Relaxed structures from a DFT study of Br on S's site in WS2 (P63/mmc)

They can include metastable forms and reference structures, such as a clean host or a free molecule. Learned potentials proposed many of the starting structures, and made any amorphous part.

A periodic cell (BrS35W18, charge +1), relaxed in r2SCAN+rVV10:
54
Lattice="9.5115 0 0 4.7557 8.2372 0 0 0 12.4942" pbc="T T T"
S 1.589 0.914 1.565
S 4.759 0.914 1.564
S 7.929 0.914 1.565
S 3.175 3.66 1.564
S 6.344 3.66 1.564
S 9.515 3.66 1.565
S 4.759 6.404 1.563
S 7.93 6.405 1.564
S 11.1 6.405 1.565
W 3.169 1.825 3.121
W 6.337 1.825 3.121
W 9.509 1.824 3.121
W 4.753 4.569 3.123
W 7.922 4.57 3.121
W 11.096 4.57 3.122
W 6.338 7.313 3.121
W 9.509 7.315 3.123
W 12.68 7.313 3.121
S 1.592 0.911 4.675
S 4.759 0.914 4.679
S 7.927 0.912 4.675
S 3.175 3.66 4.68
S 6.344 3.66 4.68
S 9.515 3.662 4.676
S 4.76 6.405 4.679
S 7.929 6.405 4.679
S 11.101 6.405 4.679
Br 9.51 1.826 7.597
S 3.188 1.826 7.82
S 6.32 1.827 7.82
S 4.755 4.572 7.83
S 7.912 4.592 7.814
S 11.105 4.589 7.817
S 6.351 7.297 7.814
S 9.509 7.318 7.819
S 12.671 7.299 7.819
W 1.62 0.896 9.368
W 4.759 0.914 9.379
W 7.901 0.897 9.368
W 3.167 3.658 9.384
W 6.355 3.657 9.382
W 9.514 3.699 9.368
W 4.762 6.418 9.382
W 7.934 6.409 9.382
W 11.099 6.407 9.379
S 3.163 1.817 10.943
S 6.345 1.816 10.941
S 9.51 1.826 10.876
S 4.756 4.573 10.936
S 7.936 4.574 10.943
S 11.084 4.571 10.943
S 6.348 7.325 10.943
S 9.511 7.317 10.946
S 12.675 7.325 10.941

A periodic cell (BrS35W18, charge -1), relaxed in r2SCAN+rVV10:
54
Lattice="9.5115 0 0 4.7557 8.2372 0 0 0 12.4942" pbc="T T T"
S 1.591 0.91 1.549
S 4.76 0.909 1.549
S 7.934 0.914 1.542
S 3.183 3.661 1.545
S 6.353 3.657 1.549
S 9.519 3.658 1.548
S 7.933 6.402 1.549
S 11.105 6.402 1.545
S 4.761 6.397 1.55
W 3.17 1.829 3.106
W 6.344 1.821 3.106
W 9.509 1.822 3.108
W 4.761 4.562 3.111
W 7.929 4.569 3.11
W 11.104 4.569 3.103
W 6.341 7.309 3.108
W 9.513 7.309 3.108
W 12.682 7.318 3.101
S 1.596 0.908 4.662
S 4.758 0.911 4.667
S 7.926 0.909 4.661
S 3.177 3.657 4.671
S 6.354 3.652 4.675
S 9.521 3.665 4.662
S 4.758 6.402 4.668
S 7.932 6.404 4.669
S 11.108 6.404 4.667
Br 9.287 1.952 7.36
S 6.298 1.819 7.844
S 7.918 4.597 7.839
S 11.148 4.563 7.839
S 12.711 7.287 7.842
S 3.134 1.792 7.892
S 4.763 4.565 7.871
S 9.512 7.309 7.865
S 6.368 7.361 7.902
W 7.949 0.927 9.348
W 4.767 0.904 9.43
W 3.198 3.627 9.428
W 6.367 3.644 9.404
W 9.534 3.632 9.351
W 4.803 6.408 9.427
W 7.95 6.389 9.44
W 11.125 6.401 9.395
W 1.658 0.875 9.559
S 9.504 1.822 10.929
S 11.095 4.554 10.946
S 12.701 7.335 10.945
S 3.232 1.829 11.042
S 6.393 1.804 10.956
S 7.979 4.528 10.954
S 4.782 4.561 10.973
S 6.383 7.264 11.03
S 9.55 7.294 10.975

A periodic cell (BrS35W18, charge -1, atomic moments summing to 1.7 μB), relaxed in r2SCAN+rVV10:
54
Lattice="9.5115 0 0 4.7557 8.2372 0 0 0 12.4942" pbc="T T T"
S 1.59 0.912 1.547
S 7.929 0.913 1.543
S 3.172 3.663 1.548
S 11.101 6.405 1.55
S 4.76 0.911 1.55
S 6.346 3.661 1.55
S 9.515 3.66 1.552
S 4.759 6.405 1.554
S 7.927 6.406 1.55
W 3.168 1.833 3.106
W 6.343 1.826 3.107
W 9.508 1.818 3.108
W 4.751 4.565 3.112
W 7.922 4.575 3.111
W 11.099 4.571 3.111
W 6.34 7.317 3.111
W 9.507 7.312 3.111
W 12.679 7.323 3.108
S 1.596 0.915 4.665
S 4.758 0.916 4.669
S 7.926 0.914 4.669
S 3.17 3.66 4.676
S 6.348 3.658 4.672
S 9.515 3.661 4.667
S 4.758 6.407 4.673
S 7.927 6.406 4.673
S 11.102 6.407 4.673
Br 9.5 1.779 7.485
S 3.18 1.823 7.834
S 6.327 1.815 7.824
S 7.916 4.588 7.82
S 11.095 4.576 7.839
S 6.354 7.295 7.81
S 9.503 7.309 7.843
S 12.66 7.301 7.818
S 4.762 4.579 7.851
W 1.632 0.867 9.395
W 4.761 0.917 9.39
W 7.899 0.887 9.382
W 3.172 3.659 9.393
W 6.37 3.651 9.393
W 9.498 3.739 9.425
W 4.758 6.441 9.391
W 7.914 6.4 9.405
W 11.106 6.401 9.398
S 9.517 1.834 10.876
S 4.763 4.581 10.937
S 3.172 1.826 10.957
S 6.348 1.816 10.955
S 7.911 4.593 10.977
S 11.108 4.577 10.969
S 6.349 7.316 10.971
S 9.509 7.319 10.959
S 12.672 7.329 10.963

A periodic cell (BrS35W18, atomic moments summing to 0.9 μB), relaxed in r2SCAN+rVV10:
54
Lattice="9.5115 0 0 4.7557 8.2372 0 0 0 12.4942" pbc="T T T"
S 1.589 0.913 1.556
S 4.761 0.913 1.556
S 7.931 0.913 1.556
S 3.177 3.66 1.555
S 6.346 3.659 1.556
S 9.517 3.659 1.557
S 4.76 6.402 1.556
S 7.931 6.403 1.556
S 11.101 6.405 1.555
W 3.17 1.825 3.113
W 6.339 1.824 3.114
W 9.51 1.823 3.115
W 4.755 4.567 3.116
W 7.924 4.569 3.115
W 11.098 4.57 3.113
W 6.34 7.312 3.114
W 9.51 7.313 3.115
W 12.681 7.313 3.112
S 1.594 0.91 4.668
S 4.759 0.913 4.673
S 7.927 0.91 4.668
S 3.175 3.658 4.674
S 6.346 3.658 4.676
S 9.518 3.663 4.669
S 4.76 6.403 4.674
S 7.931 6.405 4.673
S 11.102 6.404 4.673
Br 9.432 1.882 7.513
S 6.32 1.815 7.838
S 7.918 4.59 7.827
S 11.136 4.579 7.836
S 12.694 7.291 7.839
S 3.177 1.801 7.864
S 4.771 4.563 7.857
S 6.373 7.314 7.857
S 9.519 7.307 7.854
W 4.775 0.904 9.414
W 7.918 0.904 9.376
W 3.189 3.64 9.409
W 6.372 3.643 9.401
W 9.526 3.686 9.37
W 4.789 6.411 9.406
W 7.949 6.387 9.42
W 11.121 6.398 9.398
W 1.657 0.87 9.469
S 9.523 1.823 10.895
S 3.205 1.819 10.996
S 6.373 1.807 10.964
S 7.959 4.548 10.964
S 4.776 4.564 10.957
S 11.103 4.559 10.954
S 6.373 7.283 10.995
S 9.537 7.299 10.972
S 12.697 7.323 10.953

A periodic cell (BrS75W38, charge -1, atomic moments summing to 1.6 μB), relaxed in r2SCAN+rVV10:
114
Lattice="-11.0967 -8.2372 0 -12.6819 5.4914 0 -6.341 0 -12.4942" pbc="T T T"
S -15.85 -7.324 -10.936
S -23.779 -4.578 -10.933
S -20.609 -4.575 -10.935
S -17.437 -4.575 -10.936
S -14.265 -4.574 -10.934
S -25.362 -1.831 -10.933
S -22.193 -1.83 -10.929
S -19.023 -1.83 -10.932
S -15.85 -1.828 -10.933
S -12.681 -1.829 -10.931
S -9.512 -1.831 -10.933
S -23.777 0.915 -10.93
S -20.607 0.915 -10.93
S -17.435 0.913 -10.931
S -14.266 0.915 -10.933
S -11.099 0.916 -10.936
S -7.928 0.915 -10.939
S -19.023 3.658 -10.934
S -15.851 3.659 -10.933
W -17.439 -6.407 -9.376
W -14.265 -6.402 -9.374
W -25.364 -3.662 -9.369
W -22.193 -3.661 -9.369
W -19.025 -3.66 -9.371
W -15.849 -3.658 -9.373
W -12.68 -3.659 -9.368
W -23.779 -0.914 -9.368
W -20.606 -0.914 -9.367
W -17.436 -0.917 -9.368
W -14.266 -0.913 -9.368
W -11.096 -0.911 -9.37
W -7.925 -0.913 -9.374
W -22.191 1.832 -9.368
W -19.02 1.83 -9.368
W -15.85 1.832 -9.368
W -12.681 1.831 -9.367
W -9.513 1.832 -9.374
W -17.437 4.573 -9.373
S -15.848 -7.325 -7.818
S -20.609 -4.578 -7.806
S -17.438 -4.574 -7.816
S -14.267 -4.576 -7.806
S -11.095 -4.576 -7.804
S -25.365 -1.831 -7.806
S -22.193 -1.831 -7.805
S -19.023 -1.832 -7.804
S -15.85 -1.832 -7.804
S -12.681 -1.829 -7.804
S -9.512 -1.829 -7.806
S -20.607 0.916 -7.804
S -17.436 0.914 -7.803
S -14.268 0.915 -7.802
S -11.096 0.916 -7.804
S -7.932 0.914 -7.816
S -19.024 3.662 -7.806
S -15.854 3.661 -7.805
S -12.682 3.66 -7.804
Br -17.45 -6.454 -5.009
S -14.248 -6.415 -4.665
S -11.095 -6.41 -4.661
S -22.184 -3.666 -4.653
S -12.691 -3.666 -4.654
S -9.516 -3.667 -4.66
S -19.028 -3.64 -4.665
S -15.858 -3.643 -4.657
S -20.61 -0.915 -4.66
S -17.44 -0.91 -4.654
S -14.269 -0.915 -4.659
S -11.105 -0.921 -4.661
S -7.947 -0.94 -4.673
S -4.736 -0.941 -4.674
S -19.026 1.837 -4.652
S -15.851 1.824 -4.658
S -12.685 1.829 -4.661
S -9.534 1.825 -4.67
S -14.261 4.572 -4.659
W -12.679 -7.326 -3.096
W -20.589 -4.584 -3.096
W -14.287 -4.585 -3.098
W -11.1 -4.581 -3.096
W -7.933 -4.581 -3.095
W -17.452 -4.502 -3.064
W -22.195 -1.83 -3.095
W -19.031 -1.826 -3.09
W -15.853 -1.825 -3.09
W -12.688 -1.835 -3.095
W -9.52 -1.837 -3.097
W -6.34 -1.809 -3.101
W -17.438 0.918 -3.093
W -14.266 0.912 -3.093
W -11.102 0.91 -3.097
W -7.97 0.878 -3.109
W -4.716 0.872 -3.1
W -15.848 3.652 -3.096
W -12.68 3.655 -3.096
S -6.342 1.833 -1.611
S -14.267 -6.415 -1.534
S -11.099 -6.41 -1.532
S -22.186 -3.667 -1.539
S -12.691 -3.668 -1.538
S -9.516 -3.664 -1.532
S -19.038 -3.64 -1.51
S -15.848 -3.646 -1.517
S -6.347 -3.649 -1.541
S -20.614 -0.913 -1.528
S -17.443 -0.91 -1.528
S -14.267 -0.914 -1.528
S -11.101 -0.918 -1.532
S -7.938 -0.914 -1.531
S -4.744 -0.921 -1.525
S -15.852 1.827 -1.53
S -12.68 1.829 -1.532
S -9.511 1.819 -1.532
S -14.264 4.574 -1.533

A periodic cell (BrS75W38, charge +1), relaxed in r2SCAN+rVV10:
114
Lattice="-11.0967 -8.2372 0 -12.6819 5.4914 0 -6.341 0 -12.4942" pbc="T T T"
S -15.852 -7.324 -10.937
S -23.78 -4.577 -10.936
S -20.611 -4.576 -10.938
S -17.438 -4.575 -10.936
S -14.266 -4.576 -10.937
S -25.363 -1.832 -10.936
S -22.194 -1.831 -10.935
S -19.024 -1.83 -10.936
S -15.852 -1.829 -10.936
S -12.682 -1.831 -10.935
S -9.513 -1.833 -10.936
S -23.779 0.914 -10.935
S -20.609 0.914 -10.935
S -17.439 0.914 -10.935
S -14.268 0.915 -10.936
S -11.1 0.914 -10.937
S -7.928 0.913 -10.937
S -19.024 3.658 -10.937
S -15.852 3.659 -10.937
W -17.438 -6.407 -9.379
W -14.264 -6.405 -9.377
W -25.364 -3.661 -9.375
W -22.195 -3.66 -9.375
W -19.026 -3.659 -9.377
W -15.849 -3.659 -9.377
W -12.681 -3.66 -9.374
W -23.778 -0.915 -9.374
W -20.609 -0.915 -9.374
W -17.438 -0.916 -9.374
W -14.266 -0.914 -9.374
W -11.096 -0.915 -9.374
W -7.926 -0.919 -9.377
W -22.193 1.83 -9.373
W -19.023 1.829 -9.374
W -15.852 1.829 -9.374
W -12.683 1.831 -9.374
W -9.515 1.832 -9.377
W -17.438 4.572 -9.377
S -15.849 -7.325 -7.822
S -20.61 -4.576 -7.814
S -17.438 -4.572 -7.822
S -14.266 -4.576 -7.814
S -11.097 -4.577 -7.812
S -25.364 -1.831 -7.814
S -22.194 -1.831 -7.812
S -19.024 -1.831 -7.813
S -15.852 -1.83 -7.813
S -12.682 -1.83 -7.813
S -9.512 -1.832 -7.813
S -20.609 0.914 -7.812
S -17.438 0.914 -7.813
S -14.268 0.915 -7.812
S -11.098 0.915 -7.814
S -7.931 0.912 -7.822
S -19.023 3.659 -7.814
S -15.853 3.659 -7.814
S -12.683 3.661 -7.813
Br -17.44 -6.407 -4.908
S -14.239 -6.411 -4.682
S -11.089 -6.411 -4.675
S -22.188 -3.663 -4.674
S -12.688 -3.665 -4.674
S -9.52 -3.667 -4.674
S -19.034 -3.635 -4.682
S -15.842 -3.635 -4.682
S -20.61 -0.906 -4.675
S -17.439 -0.902 -4.677
S -14.268 -0.91 -4.675
S -11.109 -0.922 -4.677
S -7.945 -0.938 -4.682
S -4.741 -0.937 -4.681
S -19.026 1.837 -4.674
S -15.85 1.828 -4.675
S -12.687 1.828 -4.675
S -9.54 1.827 -4.682
S -14.256 4.571 -4.677
W -12.673 -7.327 -3.115
W -20.598 -4.583 -3.117
W -14.28 -4.584 -3.116
W -11.103 -4.582 -3.111
W -7.93 -4.571 -3.112
W -17.438 -4.538 -3.128
W -22.188 -1.832 -3.112
W -19.025 -1.821 -3.115
W -15.855 -1.822 -3.115
W -12.69 -1.835 -3.112
W -9.523 -1.837 -3.115
W -6.343 -1.818 -3.116
W -17.439 0.922 -3.112
W -14.269 0.915 -3.11
W -11.106 0.909 -3.115
W -7.963 0.895 -3.127
W -4.723 0.897 -3.127
W -15.845 3.657 -3.115
W -12.677 3.657 -3.112
S -14.267 -6.418 -1.553
S -22.182 -3.666 -1.553
S -19.013 -3.655 -1.554
S -15.863 -3.656 -1.553
S -12.693 -3.668 -1.553
S -6.343 -3.648 -1.553
S -7.937 -0.91 -1.553
S -4.747 -0.909 -1.554
S -9.512 1.82 -1.553
S -6.342 1.831 -1.62
S -11.092 -6.411 -1.549
S -9.518 -3.662 -1.549
S -20.606 -0.909 -1.549
S -17.439 -0.906 -1.549
S -14.271 -0.915 -1.548
S -11.105 -0.92 -1.55
S -15.852 1.833 -1.548
S -12.682 1.828 -1.548
S -14.259 4.573 -1.55

A periodic cell (BrS75W38, atomic moments summing to 0.8 μB), relaxed in r2SCAN+rVV10:
114
Lattice="-11.0967 -8.2372 0 -12.6819 5.4914 0 -6.341 0 -12.4942" pbc="T T T"
S -15.852 -7.323 -10.931
S -23.78 -4.577 -10.929
S -20.612 -4.574 -10.933
S -17.44 -4.574 -10.933
S -14.266 -4.575 -10.932
S -25.364 -1.832 -10.93
S -22.195 -1.83 -10.929
S -19.025 -1.828 -10.931
S -15.852 -1.827 -10.931
S -12.684 -1.83 -10.929
S -9.514 -1.832 -10.931
S -23.78 0.915 -10.929
S -20.609 0.915 -10.929
S -17.438 0.915 -10.929
S -14.268 0.916 -10.929
S -11.101 0.915 -10.932
S -7.929 0.914 -10.933
S -19.023 3.658 -10.932
S -15.852 3.66 -10.93
W -17.439 -6.405 -9.374
W -14.265 -6.405 -9.371
W -25.365 -3.661 -9.366
W -22.195 -3.66 -9.367
W -19.027 -3.659 -9.371
W -15.851 -3.658 -9.374
W -12.681 -3.66 -9.367
W -23.78 -0.914 -9.366
W -20.609 -0.914 -9.367
W -17.438 -0.915 -9.368
W -14.267 -0.913 -9.367
W -11.097 -0.914 -9.369
W -7.927 -0.918 -9.374
W -22.194 1.831 -9.367
W -19.023 1.83 -9.367
W -15.852 1.831 -9.367
W -12.683 1.832 -9.366
W -9.515 1.833 -9.372
W -17.438 4.573 -9.371
S -15.85 -7.325 -7.816
S -20.61 -4.576 -7.807
S -17.438 -4.569 -7.818
S -14.268 -4.576 -7.808
S -11.098 -4.576 -7.804
S -25.365 -1.83 -7.805
S -22.195 -1.83 -7.804
S -19.025 -1.83 -7.806
S -15.853 -1.831 -7.807
S -12.683 -1.829 -7.805
S -9.513 -1.83 -7.807
S -20.609 0.916 -7.805
S -17.438 0.915 -7.804
S -14.269 0.916 -7.803
S -11.098 0.915 -7.806
S -7.933 0.911 -7.819
S -19.025 3.66 -7.807
S -15.854 3.661 -7.804
S -12.684 3.662 -7.803
Br -17.524 -6.357 -4.99
S -22.184 -3.665 -4.656
S -9.506 -3.67 -4.653
S -19.033 -3.634 -4.671
S -15.826 -3.648 -4.66
S -20.6 -0.912 -4.657
S -17.429 -0.91 -4.657
S -14.257 -0.918 -4.653
S -11.095 -0.926 -4.658
S -7.926 -0.944 -4.659
S -12.68 1.824 -4.654
S -9.539 1.824 -4.67
S -14.253 -6.432 -4.634
S -11.084 -6.414 -4.65
S -12.676 -3.676 -4.646
S -4.729 -0.919 -4.638
S -19.011 1.835 -4.646
S -15.842 1.825 -4.649
S -14.254 4.569 -4.639
W -12.657 -7.329 -3.076
W -20.592 -4.586 -3.103
W -17.441 -4.55 -3.124
W -14.267 -4.592 -3.087
W -11.087 -4.585 -3.086
W -7.919 -4.581 -3.09
W -22.178 -1.837 -3.091
W -19.018 -1.829 -3.096
W -15.845 -1.832 -3.095
W -12.675 -1.84 -3.091
W -9.51 -1.839 -3.095
W -6.326 -1.823 -3.086
W -17.428 0.911 -3.088
W -14.259 0.907 -3.087
W -11.096 0.907 -3.095
W -7.952 0.903 -3.121
W -15.835 3.644 -3.076
W -12.666 3.651 -3.088
W -4.686 0.871 -3.022
S -6.334 1.827 -1.599
S -14.229 -6.412 -1.498
S -11.071 -6.412 -1.521
S -22.171 -3.671 -1.533
S -19.005 -3.666 -1.539
S -15.859 -3.668 -1.539
S -12.677 -3.67 -1.529
S -9.501 -3.663 -1.527
S -6.334 -3.66 -1.529
S -20.595 -0.918 -1.528
S -17.43 -0.921 -1.529
S -14.26 -0.926 -1.528
S -11.09 -0.923 -1.529
S -7.923 -0.906 -1.538
S -4.731 -0.949 -1.495
S -15.84 1.813 -1.519
S -12.671 1.821 -1.526
S -9.498 1.817 -1.537
S -14.244 4.563 -1.52

A periodic cell (BrS35W18, charge +1), relaxed in HSE06:
54
Lattice="9.5115 0 0 4.7557 8.2372 0 0 0 12.4942" pbc="T T T"
S 1.588 0.913 1.575
S 4.758 0.913 1.574
S 7.928 0.913 1.575
S 3.174 3.659 1.574
S 6.342 3.659 1.574
S 9.514 3.659 1.575
S 4.757 6.403 1.573
S 7.929 6.404 1.574
S 11.098 6.404 1.575
W 3.169 1.825 3.121
W 6.337 1.825 3.121
W 9.509 1.824 3.121
W 4.753 4.569 3.123
W 7.922 4.57 3.121
W 11.096 4.57 3.122
W 6.338 7.313 3.121
W 9.509 7.315 3.123
W 12.68 7.313 3.121
S 1.59 0.91 4.665
S 4.758 0.913 4.669
S 7.926 0.911 4.665
S 3.174 3.659 4.67
S 6.343 3.659 4.67
S 9.513 3.662 4.666
S 4.759 6.404 4.669
S 7.928 6.404 4.669
S 11.099 6.404 4.669
Br 9.512 1.827 7.607
S 3.19 1.827 7.83
S 6.321 1.828 7.831
S 4.756 4.573 7.84
S 7.913 4.593 7.824
S 11.107 4.59 7.827
S 6.353 7.298 7.824
S 9.51 7.319 7.829
S 12.672 7.3 7.829
W 1.62 0.895 9.368
W 4.759 0.914 9.379
W 7.901 0.897 9.368
W 3.166 3.658 9.384
W 6.355 3.657 9.382
W 9.514 3.699 9.368
W 4.762 6.418 9.382
W 7.933 6.408 9.382
W 11.099 6.407 9.379
S 3.164 1.818 10.932
S 6.347 1.817 10.931
S 9.511 1.827 10.866
S 4.757 4.574 10.925
S 7.938 4.575 10.933
S 11.085 4.572 10.932
S 6.349 7.326 10.933
S 9.512 7.318 10.936
S 12.676 7.326 10.931

A periodic cell (BrS35W18, net moment 1 μB), relaxed in HSE06:
54
Lattice="9.5115 0 0 4.7557 8.2372 0 0 0 12.4942" pbc="T T T"
S 1.588 0.912 1.567
S 4.759 0.911 1.568
S 7.93 0.912 1.567
S 3.176 3.659 1.568
S 6.344 3.658 1.569
S 9.515 3.658 1.568
S 4.759 6.401 1.569
S 7.93 6.403 1.569
S 11.1 6.404 1.566
W 3.171 1.824 3.114
W 6.339 1.823 3.114
W 9.51 1.823 3.114
W 4.755 4.568 3.118
W 7.924 4.569 3.115
W 11.099 4.57 3.114
W 6.34 7.312 3.115
W 9.511 7.314 3.116
W 12.681 7.311 3.114
S 1.593 0.909 4.658
S 4.759 0.912 4.664
S 7.925 0.908 4.656
S 3.174 3.657 4.665
S 6.345 3.656 4.665
S 9.517 3.664 4.656
S 4.76 6.403 4.665
S 7.93 6.403 4.664
S 11.101 6.403 4.664
Br 9.422 1.891 7.511
S 6.321 1.816 7.849
S 7.92 4.592 7.839
S 11.135 4.582 7.845
S 12.694 7.292 7.847
S 3.173 1.804 7.88
S 4.774 4.561 7.86
S 6.366 7.316 7.871
S 9.518 7.311 7.864
W 4.777 0.908 9.415
W 7.922 0.903 9.372
W 6.371 3.646 9.398
W 3.191 3.653 9.405
W 9.527 3.687 9.369
W 4.78 6.401 9.403
W 7.946 6.388 9.418
W 11.118 6.399 9.396
W 1.671 0.858 9.489
S 9.53 1.821 10.885
S 7.962 4.548 10.95
S 4.78 4.561 10.948
S 11.105 4.562 10.94
S 12.697 7.322 10.938
S 3.216 1.831 10.988
S 6.379 1.808 10.951
S 6.368 7.268 10.989
S 9.536 7.302 10.958

A periodic cell (BrS35W18, charge -1, net moment 2 μB), relaxed in HSE06:
54
Lattice="9.5115 0 0 4.7557 8.2372 0 0 0 12.4942" pbc="T T T"
S 4.757 0.913 1.55
S 7.93 0.916 1.547
S 1.589 0.915 1.552
S 3.178 3.663 1.555
S 6.343 3.663 1.554
S 9.515 3.661 1.551
S 4.759 6.404 1.554
S 7.932 6.407 1.555
S 11.099 6.406 1.553
W 3.172 1.827 3.099
W 6.338 1.826 3.096
W 9.509 1.826 3.099
W 4.757 4.572 3.105
W 7.926 4.572 3.101
W 11.097 4.572 3.099
W 6.34 7.315 3.1
W 9.511 7.318 3.103
W 12.68 7.317 3.096
S 1.595 0.911 4.64
S 7.921 0.911 4.637
S 9.515 3.665 4.645
S 4.759 0.916 4.651
S 3.174 3.66 4.653
S 6.347 3.657 4.653
S 4.757 6.408 4.652
S 7.931 6.406 4.651
S 11.102 6.405 4.651
Br 9.426 1.72 7.381
S 6.309 1.827 7.833
S 4.757 4.574 7.847
S 12.66 7.29 7.844
S 3.165 1.82 7.856
S 7.942 4.575 7.876
S 11.086 4.567 7.874
S 6.363 7.312 7.866
S 9.494 7.303 7.873
W 4.759 0.916 9.398
W 7.907 0.916 9.352
W 3.187 3.663 9.395
W 6.341 3.656 9.39
W 4.762 6.407 9.391
W 7.916 6.396 9.436
W 11.105 6.409 9.409
W 1.65 0.886 9.452
W 9.518 3.756 9.495
S 6.355 1.819 10.931
S 9.514 1.831 10.889
S 4.761 4.575 10.939
S 12.692 7.343 10.93
S 3.199 1.837 10.964
S 7.878 4.583 10.993
S 11.15 4.603 10.982
S 6.332 7.299 10.972
S 9.512 7.324 10.958

A periodic cell (BrS35W18, net moment 1 μB), relaxed in HSE06:
54
Lattice="9.5115 0 0 4.7557 8.2372 0 0 0 12.4942" pbc="T T T"
S 1.587 0.912 1.564
S 4.757 0.911 1.566
S 7.928 0.912 1.564
S 3.173 3.659 1.565
S 6.341 3.658 1.565
S 9.513 3.659 1.564
S 4.757 6.402 1.565
S 7.928 6.404 1.564
S 11.097 6.403 1.566
W 3.169 1.825 3.112
W 6.338 1.823 3.112
W 9.509 1.823 3.111
W 4.753 4.569 3.115
W 7.922 4.57 3.111
W 11.096 4.569 3.113
W 6.338 7.313 3.111
W 9.508 7.314 3.115
W 12.679 7.313 3.112
S 1.591 0.908 4.654
S 4.758 0.913 4.662
S 7.925 0.91 4.655
S 3.173 3.658 4.662
S 6.343 3.657 4.662
S 9.512 3.662 4.655
S 4.758 6.404 4.662
S 7.927 6.403 4.661
S 11.099 6.403 4.662
Br 9.585 1.874 7.514
S 3.197 1.828 7.835
S 6.34 1.808 7.846
S 7.907 4.594 7.827
S 11.113 4.594 7.833
S 6.351 7.296 7.828
S 9.512 7.318 7.846
S 12.664 7.325 7.844
S 4.759 4.574 7.854
W 1.621 0.901 9.363
W 4.757 0.918 9.394
W 7.861 0.875 9.448
W 6.36 3.644 9.391
W 3.166 3.656 9.388
W 9.518 3.699 9.361
W 4.753 6.428 9.39
W 7.93 6.407 9.388
W 11.101 6.401 9.395
S 3.152 1.818 10.938
S 9.506 1.825 10.867
S 4.76 4.575 10.926
S 7.934 4.574 10.931
S 11.081 4.56 10.937
S 6.347 7.325 10.931
S 9.505 7.313 10.942
S 6.314 1.826 10.971
S 12.668 7.293 10.97

A periodic cell (BrS35W18, charge -1), relaxed in HSE06:
54
Lattice="9.5115 0 0 4.7557 8.2372 0 0 0 12.4942" pbc="T T T"
S 1.591 0.91 1.559
S 4.76 0.909 1.56
S 7.933 0.911 1.556
S 3.182 3.658 1.558
S 6.349 3.656 1.561
S 9.518 3.657 1.558
S 4.762 6.397 1.561
S 7.933 6.401 1.56
S 11.102 6.402 1.556
W 3.172 1.824 3.106
W 6.343 1.821 3.105
W 9.511 1.822 3.106
W 4.759 4.564 3.111
W 7.928 4.569 3.108
W 11.105 4.57 3.102
W 6.343 7.31 3.107
W 9.513 7.311 3.108
W 12.683 7.311 3.102
S 7.924 0.904 4.643
S 9.521 3.667 4.644
S 1.595 0.908 4.651
S 4.759 0.91 4.657
S 3.176 3.655 4.659
S 6.351 3.652 4.66
S 4.76 6.402 4.659
S 7.932 6.403 4.658
S 11.105 6.402 4.656
Br 9.274 1.967 7.352
S 7.913 4.605 7.849
S 3.13 1.789 7.908
S 6.295 1.82 7.855
S 4.764 4.566 7.88
S 11.147 4.564 7.851
S 9.513 7.312 7.875
S 12.713 7.289 7.853
S 6.366 7.369 7.92
W 7.951 0.932 9.345
W 9.526 3.634 9.346
W 4.77 0.904 9.433
W 3.2 3.628 9.429
W 6.364 3.647 9.403
W 4.802 6.402 9.428
W 7.951 6.391 9.44
W 11.124 6.401 9.394
W 1.669 0.87 9.586
S 6.397 1.806 10.945
S 9.512 1.824 10.921
S 7.979 4.529 10.942
S 11.096 4.554 10.931
S 12.703 7.335 10.929
S 3.244 1.833 11.034
S 4.784 4.559 10.964
S 6.38 7.248 11.027
S 9.552 7.293 10.966

A periodic cell (BrS35W18, charge +1), relaxed in DD-RSH-CAM:
54
Lattice="9.5115 0 0 4.7557 8.2372 0 0 0 12.4942" pbc="T T T"
S 1.588 0.914 1.57
S 4.758 0.913 1.57
S 7.929 0.913 1.57
S 3.174 3.66 1.57
S 6.343 3.659 1.569
S 9.514 3.659 1.57
S 4.758 6.404 1.569
S 7.929 6.405 1.57
S 11.099 6.405 1.57
W 3.17 1.825 3.119
W 6.337 1.825 3.119
W 9.509 1.824 3.119
W 4.754 4.57 3.121
W 7.922 4.57 3.119
W 11.096 4.57 3.119
W 6.338 7.313 3.119
W 9.509 7.315 3.121
W 12.68 7.313 3.119
S 1.591 0.911 4.665
S 4.758 0.914 4.67
S 7.926 0.911 4.665
S 3.174 3.659 4.67
S 6.343 3.659 4.671
S 9.514 3.663 4.666
S 4.759 6.404 4.671
S 7.928 6.404 4.67
S 11.1 6.404 4.67
Br 9.511 1.827 7.604
S 3.189 1.828 7.83
S 6.32 1.828 7.83
S 4.756 4.573 7.838
S 7.912 4.592 7.823
S 11.108 4.589 7.828
S 6.351 7.297 7.823
S 9.51 7.319 7.83
S 12.672 7.299 7.829
W 1.62 0.895 9.37
W 4.759 0.915 9.382
W 7.9 0.898 9.37
W 3.168 3.658 9.385
W 6.354 3.659 9.383
W 9.513 3.699 9.37
W 4.761 6.416 9.383
W 7.931 6.407 9.384
W 11.1 6.406 9.382
S 3.163 1.817 10.937
S 6.347 1.817 10.935
S 9.511 1.826 10.87
S 4.758 4.574 10.932
S 7.937 4.574 10.938
S 11.085 4.571 10.937
S 6.349 7.326 10.938
S 9.511 7.318 10.939
S 12.676 7.327 10.935
